Relaxed structures: Sc3Ir2NiSn3

One point defect at a time was put into Sc3Ir2NiSn3: Sn vacancy; Sc-on-Ir antisite; Sn-on-Ir antisite. The perfect cell has 27 atoms. Its lattice was held, and the atoms relaxed.

Sc3Ir2NiSn3 (P31m), relaxed in r2SCAN:
{"group": "P31m", "cell": {"a": 7.494, "c": 3.354}, "sites": [["Ir", "2b", "1/3", "2/3", 0.4999], ["Ni", "1a", 0, 0, 0.0001], ["Sc", "3c", 0, 0.6042, 0], ["Sn", "3c", 0, 0.2676, 0.5]]}

Sc3Ir2NiSn3 (P31m), relaxed in PBEsol:
{"group": "P31m", "cell": {"a": 7.456, "c": 3.317}, "sites": [["Ir", "2b", "1/3", "2/3", 0.4999], ["Ni", "1a", 0, 0, 0.0001], ["Sc", "3c", 0, 0.6044, 0], ["Sn", "3c", 0, 0.2679, 0.5]]}

A neutral Sn vacancy in Sc3Ir2NiSn3 (P31m), 27-atom cell, relaxed in r2SCAN:
26
Lattice="-3.7469 6.4898 3.3541 -3.7469 -6.4898 3.3541 7.4938 0 3.3541" pbc="T T T"
Ni 0.01 -0.018 0.032
Sn -0.978 -1.708 1.684
Sn 1.968 -0.008 1.684
Sc -2.939 0.053 3.312
Sc 1.423 2.571 3.312
Sc -2.214 3.835 3.325
Sc -2.307 -3.903 3.388
Sc 1.515 -2.624 3.351
Ni 0.017 -0.03 3.363
Sc 4.533 0.047 3.388
Ir -0.007 -4.335 5.048
Ir 3.757 -2.162 5.048
Ir -3.708 -2.044 5.016
Sn -0.96 -1.745 5.033
Sn -5.549 0.005 5.028
Sn 1.991 -0.041 5.033
Sn -0.993 1.72 4.958
Ir -3.769 2.144 5.031
Ir 3.625 2.189 5.016
Ir 0.028 4.336 5.031
Sn 2.77 4.808 5.028
Sn 2.765 -4.789 5.096
Sc 1.53 -2.65 6.737
Sc -2.973 0.009 6.712
Ni -0.016 0.028 6.676
Sc 1.479 2.579 6.712

A neutral Sn vacancy in Sc3Ir2NiSn3 (P31m), 27-atom cell, relaxed in PBEsol:
26
Lattice="-3.7279 6.4568 3.3171 -3.7279 -6.4568 3.3171 7.4557 0 3.3171" pbc="T T T"
Ni -0.005 0.009 0.063
Sn -0.982 -1.719 1.663
Sn 1.979 -0.009 1.663
Sc 1.503 -2.602 3.309
Ni 0.005 -0.008 3.291
Sc -2.926 0.055 3.274
Sc 1.415 2.561 3.274
Sc -2.198 3.807 3.286
Sc -2.31 -3.887 3.357
Sc 4.521 0.057 3.357
Sn -0.988 1.711 4.913
Sn 2.747 -4.759 5.029
Ir -0.004 -4.311 4.984
Ir 3.735 -2.152 4.984
Ir -3.691 -2.044 4.961
Sn -0.952 -1.732 4.966
Sn -5.521 0.003 4.987
Sn 1.976 -0.041 4.966
Ir -3.747 2.129 4.982
Ir 3.615 2.174 4.961
Ir 0.03 4.309 4.982
Sn 2.757 4.783 4.987
Sc -2.949 -0.001 6.635
Ni -0.013 0.022 6.607
Sc 1.476 2.554 6.635
Sc 1.521 -2.634 6.663

A neutral Sc-on-Ir antisite in Sc3Ir2NiSn3 (P31m), 27-atom cell, relaxed in r2SCAN:
{"group": "R3", "cell": {"a": 12.98, "c": 10.062}, "sites": [["Ir", "3a", 0, 0, 0.4726], ["Ir", "3a", 0, 0, 0.8411], ["Ir", "9b", 0.0028, 0.6678, 0.8332], ["Ni", "9b", 0.0093, 0.3409, 0.3314], ["Sc", "3a", 0, 0, 0.2059], ["Sc", "9b", 0.0676, 0.8703, 0.6656], ["Sc", "9b", 0.073, 0.8652, 0.9959], ["Sc", "9b", 0.08, 0.8514, 0.3404], ["Sn", "9b", 0.1697, 0.4187, 0.8318], ["Sn", "9b", 0.1798, 0.4275, 0.5058], ["Sn", "9b", 0.18, 0.4287, 0.156]]}

A neutral Sc-on-Ir antisite in Sc3Ir2NiSn3 (P31m), 27-atom cell, relaxed in PBEsol:
{"group": "R3", "cell": {"a": 12.914, "c": 9.951}, "sites": [["Ir", "3a", 0, 0, 0.4753], ["Ir", "3a", 0, 0, 0.8393], ["Ir", "9b", 0.0022, 0.6675, 0.8332], ["Ni", "9b", 0.0084, 0.3402, 0.3314], ["Sc", "3a", 0, 0, 0.2062], ["Sc", "9b", 0.0679, 0.8704, 0.6654], ["Sc", "9b", 0.0727, 0.8658, 0.9961], ["Sc", "9b", 0.0797, 0.8524, 0.34], ["Sn", "9b", 0.1709, 0.419, 0.8318], ["Sn", "9b", 0.1799, 0.4273, 0.5051], ["Sn", "9b", 0.1801, 0.4282, 0.1567]]}

A neutral Sn-on-Ir antisite in Sc3Ir2NiSn3 (P31m), 27-atom cell, relaxed in r2SCAN:
{"group": "R3", "cell": {"a": 12.98, "c": 10.062}, "sites": [["Ir", "3a", 0, 0, 0.4864], ["Ir", "3a", 0, 0, 0.8259], ["Ir", "9b", 0.002, 0.6683, 0.8342], ["Ni", "9b", 0.0057, 0.3359, 0.3314], ["Sc", "9b", 0.0682, 0.87, 0.6631], ["Sc", "9b", 0.0692, 0.8669, 0.9981], ["Sc", "9b", 0.0777, 0.8537, 0.3404], ["Sn", "3a", 0, 0, 0.2011], ["Sn", "9b", 0.168, 0.4099, 0.8316], ["Sn", "9b", 0.1797, 0.4276, 0.5034], ["Sn", "9b", 0.1798, 0.4263, 0.1601]]}

A neutral Sn-on-Ir antisite in Sc3Ir2NiSn3 (P31m), 27-atom cell, relaxed in PBEsol:
{"group": "R3", "cell": {"a": 12.914, "c": 9.951}, "sites": [["Ir", "3a", 0, 0, 0.4879], ["Ir", "3a", 0, 0, 0.8259], ["Ir", "9b", 0.0016, 0.6681, 0.8342], ["Ni", "9b", 0.0057, 0.3358, 0.3314], ["Sc", "9b", 0.0687, 0.8702, 0.6633], ["Sc", "9b", 0.0696, 0.8672, 0.9982], ["Sc", "9b", 0.0777, 0.8546, 0.3401], ["Sn", "3a", 0, 0, 0.1996], ["Sn", "9b", 0.1688, 0.4104, 0.8315], ["Sn", "9b", 0.1799, 0.4274, 0.5032], ["Sn", "9b", 0.1802, 0.4262, 0.1602]]}
